Relaxed structures: Hf6NO

The amount of Zr in Hf6NO was varied, by putting it in place of one Hf atom in cells of 48 and 16 atoms. In each cell the atoms and the lattice relaxed.

Hf6NO (P-31c), relaxed in PBEsol:
{"group": "P-31c", "cell": {"a": 5.515, "c": 10.243}, "sites": [["Hf", "12i", 0.0064, 0.3306, 0.1233], ["N", "2b", 0, 0, 0], ["O", "2c", "1/3", "2/3", 0.25]]}

Zr substituting for Hf in Hf6NO (P-31c), 2.78% Zr, relaxed in r2SCAN:
48
Lattice="-8.3452 4.8228 0.002 0.0016 -9.6429 -0.0038 -2.7824 4.8259 10.3014" pbc="T T T"
N -5.564 -0.002 0
Zr -0.891 -8.046 1.271
Hf -3.727 -6.37 1.264
Hf -6.525 -4.856 1.266
Hf -0.962 -4.851 1.27
Hf -3.663 -3.227 1.269
Hf -6.502 -1.555 1.272
Hf -0.936 -1.562 1.268
Hf -3.75 -0.041 1.275
Hf -6.443 1.594 1.271
O -8.339 -1.592 2.587
O -2.781 -1.608 2.575
O -5.564 3.216 2.577
Hf -1.842 -6.374 3.882
Hf -4.599 -4.853 3.877
Hf -7.461 -3.222 3.883
Hf -1.902 -3.225 3.879
Hf -4.627 -1.556 3.881
Hf -7.38 -0.027 3.882
Hf -1.821 -0.039 3.887
Hf -4.677 1.596 3.879
Hf -7.406 3.269 3.879
N -2.782 -4.817 5.149
N -5.562 0.006 5.151
N -8.345 4.825 5.153
Hf -3.72 -3.259 6.418
Hf -6.446 -1.589 6.42
Hf -9.307 0.039 6.421
Hf -3.745 0.038 6.421
Hf -6.5 1.565 6.421
Hf -9.224 3.232 6.422
Hf -3.661 3.232 6.423
Hf -6.527 4.859 6.423
Hf -9.283 6.383 6.423
O -5.563 -3.21 7.722
O -8.344 1.612 7.724
O -2.78 1.609 7.725
Hf -4.686 -1.583 9.021
Hf -7.382 0.04 9.026
Hf -10.186 1.558 9.025
Hf -4.625 1.563 9.028
Hf -7.465 3.233 9.03
Hf -10.166 4.854 9.032
Hf -4.598 4.855 9.025
Hf -7.403 6.38 9.035
Hf -10.242 8.049 9.029
N -5.564 0.007 10.298
N -11.121 9.637 10.291

Zr substituting for Hf in Hf6NO (P-31c), 2.78% Zr, relaxed in PBEsol:
48
Lattice="-8.2738 4.7801 0.0016 0.0011 -9.5583 -0.0032 -2.7583 4.7829 10.2493" pbc="T T T"
N -5.517 -0.002 -0.001
Zr -0.885 -7.975 1.265
Hf -3.694 -6.32 1.257
Hf -6.467 -4.81 1.26
Hf -0.951 -4.806 1.263
Hf -3.635 -3.198 1.263
Hf -0.927 -1.552 1.262
Hf -6.446 -1.547 1.265
Hf -3.715 -0.036 1.267
Hf -6.392 1.58 1.264
O -8.269 -1.581 2.572
O -2.757 -1.593 2.562
O -5.517 3.188 2.564
Hf -1.828 -6.323 3.862
Hf -4.563 -4.808 3.858
Hf -7.394 -3.194 3.864
Hf -1.881 -3.197 3.86
Hf -4.588 -1.547 3.861
Hf -7.32 -0.024 3.862
Hf -1.808 -0.035 3.867
Hf -4.634 1.583 3.86
Hf -7.344 3.236 3.86
N -2.758 -4.776 5.123
N -5.514 0.004 5.125
N -8.273 4.783 5.127
Hf -3.687 -3.227 6.386
Hf -6.394 -1.576 6.387
Hf -9.225 0.034 6.387
Hf -3.71 0.034 6.388
Hf -6.443 1.554 6.388
Hf -9.149 3.202 6.388
Hf -3.634 3.202 6.389
Hf -6.468 4.813 6.39
Hf -9.202 6.33 6.39
O -5.515 -3.183 7.683
O -8.272 1.597 7.685
O -2.756 1.594 7.686
Hf -4.641 -1.571 8.976
Hf -7.322 0.035 8.982
Hf -10.101 1.548 8.98
Hf -4.586 1.553 8.984
Hf -7.397 3.203 8.985
Hf -10.082 4.808 8.986
Hf -4.562 4.809 8.981
Hf -7.341 6.328 8.989
Hf -10.151 7.977 8.985
N -5.516 0.005 10.246
N -11.027 9.554 10.24

Zr substituting for Hf in Hf6NO (P-31c), 8.33% Zr, relaxed in r2SCAN:
16
Lattice="5.5646 -0.0024 -0.0004 -2.7844 4.8314 0.0059 -0.0007 0.0123 10.3092" pbc="T T T"
Zr -0.893 1.6 1.277
Hf 1.834 3.278 1.271
Hf -0.972 4.791 1.279
O 0.003 3.235 2.596
Hf 0.886 1.606 3.89
Hf -1.846 3.285 3.893
Hf 0.96 4.797 3.899
N 0 0.011 5.157
Hf 1.818 0.044 6.427
Hf 4.627 1.567 6.427
Hf 1.9 3.241 6.43
O 2.784 1.616 7.73
Hf 3.745 0.034 9.03
Hf 0.944 1.56 9.036
Hf 3.662 3.242 9.03
N 2.784 4.829 10.299

Zr substituting for Hf in Hf6NO (P-31c), 8.33% Zr, relaxed in PBEsol:
16
Lattice="5.5171 -0.0018 -0.0002 -2.7602 4.7867 0.005 -0.0003 0.0106 10.2556" pbc="T T T"
Zr -0.887 1.586 1.27
Hf 1.82 3.242 1.264
Hf -0.96 4.75 1.271
O 0.003 3.203 2.58
Hf 0.882 1.591 3.87
Hf -1.831 3.248 3.872
Hf 0.95 4.757 3.877
N 0.001 0.01 5.13
Hf 1.806 0.039 6.393
Hf 4.589 1.557 6.393
Hf 1.881 3.21 6.396
O 2.76 1.6 7.69
Hf 3.71 0.031 8.985
Hf 0.934 1.55 8.989
Hf 3.635 3.21 8.985
N 2.76 4.785 10.247
